Relaxed structures: ZnHgV2O7

The Hg and Zn atoms of ZnHgV2O7 were arranged in different patterns on the sites that they share. All patterns used one cell of 22 atoms with 4 of these sites, and the atoms and the lattice relaxed.

ZnHgV2O7 (C2), C2 order with 100% unlike pairs, relaxed in r2SCAN (VASP):
{"group": "C2", "cell": {"a": 7.074, "b": 8.585, "c": 4.947, "beta": 103.72}, "sites": [["Hg", "2a", 0, 0.2824, 0], ["O", "2b", 0, 0.0663, 0.5], ["O", "4c", 0.1089, 0.4925, 0.2815], ["O", "4c", 0.1806, 0.8365, 0.2442], ["O", "4c", 0.2302, 0.6516, 0.8027], ["V", "4c", 0.2186, 0.0066, 0.4127], ["Zn", "2a", 0, 0.677, 0]]}

ZnHgV2O7 (C2), C2 order with 100% unlike pairs, relaxed in PBEsol (VASP):
{"group": "C2", "cell": {"a": 7.034, "b": 8.573, "c": 4.955, "beta": 104.01}, "sites": [["Hg", "2a", 0, 0.2841, 0], ["O", "2b", 0, 0.0625, 0.5], ["O", "4c", 0.1061, 0.493, 0.2818], ["O", "4c", 0.1818, 0.836, 0.2441], ["O", "4c", 0.2313, 0.6524, 0.8039], ["V", "4c", 0.2194, 0.0065, 0.4115], ["Zn", "2a", 0, 0.6777, 0]]}

ZnHgV2O7 (C2/m), C2 order with 67% unlike pairs, relaxed in PBEsol (VASP):
{"group": "C2/m", "cell": {"a": 10.711, "b": 8.773, "c": 6.799, "beta": 114.78}, "sites": [["Hg", "4h", 0, 0.2034, 0.5], ["O", "4i", 0.1418, 0.5, 0.0495], ["O", "4i", 0.1439, 0, 0.5479], ["O", "4i", 0.21, 0.5, 0.6971], ["O", "8j", 0.1021, 0.3321, 0.3313], ["O", "8j", 0.1191, 0.1575, 0.9264], ["V", "4i", 0.1914, 0.5, 0.4284], ["V", "4i", 0.2171, 0, 0.015], ["Zn", "4g", 0, 0.3082, 0]]}

ZnHgV2O7 (C2), C2 order with 33% unlike pairs, unstable to distortion according to a learned potential, relaxed in PBEsol (VASP):
{"group": "C2", "cell": {"a": 10.228, "b": 8.976, "c": 7.043, "beta": 112.97}, "sites": [["Hg", "2a", 0, 0.6814, 0], ["Hg", "2b", 0, 0.8165, 0.5], ["O", "4c", 0.0904, 0.6362, 0.375], ["O", "4c", 0.0906, 0.8626, 0.876], ["O", "4c", 0.1119, 0.1725, 0.8937], ["O", "4c", 0.1165, 0.3276, 0.4045], ["O", "4c", 0.1427, 0.0194, 0.5532], ["O", "4c", 0.1431, 0.4787, 0.0536], ["O", "4c", 0.2482, 0.0037, 0.2472], ["V", "4c", 0.1991, 0.0078, 0.979], ["V", "4c", 0.2011, 0.4932, 0.4843], ["Zn", "2a", 0, 0.308, 0], ["Zn", "2b", 0, 0.1907, 0.5]]}
